Relaxed structures: Ga2PSb

Films of Ga2PSb with (010) faces were cut to different thicknesses. Each has the bulk's composition, and bare surfaces. Indices refer to the conventional cell of the ordered crystal (C2/m). On the hexagonal axes of the simpler crystal in which P and Sb aren't told apart, (010) is of the type {11-20}. The in-plane lattice was held at the bulk's, and all atoms relaxed.

The (010) surface of Ga2PSb (C2/m), 3.7 Å film, relaxed in PBEsol:
8
Lattice="7.1073 -0.0508 0 -1.9258 6.0386 0 0 0 14.8294" pbc="T T F"
Sb 2.591 2.994 6.099
P 0 0 6.512
Ga 5.006 1.372 7.024
Ga 0.176 4.616 7.024
Ga 1.139 1.597 7.805
Ga 4.043 4.391 7.805
P -0.963 3.019 8.317
Sb 3.554 -0.025 8.73

The (010) surface of Ga2PSb (C2/m), 3.7 Å film, relaxed in r2SCAN:
8
Lattice="7.0709 -0.0739 0 -1.9347 6.1506 0 0 0 14.8294" pbc="T T F"
Sb 2.568 3.038 6.074
P 0 0 6.526
Ga 4.972 1.376 7.06
Ga 0.164 4.701 7.06
Ga 1.132 1.626 7.769
Ga 4.005 4.451 7.769
P -0.967 3.075 8.304
Sb 3.535 -0.037 8.756

The (010) surface of Ga2PSb (C2/m), 5.5 Å film, relaxed in PBEsol:
12
Lattice="7.1073 -0.0508 0 -1.9258 6.0386 0 0 0 16.6588" pbc="T T F"
P 0 0 6.413
Ga 5.149 1.53 6.598
Ga 0.033 4.458 6.598
Sb 2.591 2.994 6.893
Sb 3.554 -0.025 8.329
Ga 0.769 1.229 8.329
P -0.963 3.019 8.329
Ga 4.412 4.759 8.329
Sb 2.591 2.994 9.765
Ga 5.149 1.53 10.06
Ga 0.033 4.458 10.06
P 0 0 10.246

The (010) surface of Ga2PSb (C2/m), 5.5 Å film, relaxed in r2SCAN:
12
Lattice="7.0709 -0.0739 0 -1.9347 6.1506 0 0 0 16.6588" pbc="T T F"
P 0 0 6.433
Ga 5.109 1.535 6.598
Ga 0.027 4.542 6.598
Sb 2.568 3.038 6.885
Sb 3.535 -0.037 8.329
Ga 0.76 1.262 8.329
P -0.967 3.075 8.329
Ga 4.376 4.815 8.329
Sb 2.568 3.038 9.774
Ga 5.109 1.535 10.061
Ga 0.027 4.542 10.061
P 0 0 10.226

The (010) surface of Ga2PSb (C2/m), 7.3 Å film, relaxed in PBEsol:
16
Lattice="7.1073 -0.0508 0 -1.9258 6.0386 0 0 0 18.4882" pbc="T T F"
Sb 2.591 2.994 6.443
P 0 0 6.472
Ga 5.142 1.515 6.646
Ga 0.04 4.473 6.646
Ga 0.993 1.442 8.119
Ga 4.188 4.546 8.119
Sb 3.554 -0.025 8.325
P -0.963 3.019 8.386
P 0 0 10.103
Sb 2.591 2.994 10.163
Ga 5.151 1.526 10.37
Ga 0.03 4.461 10.37
Ga 1.003 1.453 11.843
Ga 4.179 4.535 11.843
Sb 3.554 -0.025 12.045
P -0.963 3.019 12.016

The (010) surface of Ga2PSb (C2/m), 7.3 Å film, relaxed in r2SCAN:
16
Lattice="7.0709 -0.0739 0 -1.9347 6.1506 0 0 0 18.4882" pbc="T T F"
Sb 2.568 3.038 6.241
P 0 0 6.507
Ga 5.077 1.478 6.684
Ga 0.059 4.599 6.684
Ga 1.046 1.56 7.978
Ga 4.09 4.517 7.978
P -0.967 3.075 8.269
Sb 3.535 -0.037 8.376
Sb 2.568 3.038 10.112
P 0 0 10.219
Ga 5.058 1.442 10.51
Ga 0.079 4.635 10.51
Ga 1.027 1.523 11.804
Ga 4.11 4.553 11.804
P -0.967 3.075 11.981
Sb 3.535 -0.037 12.247
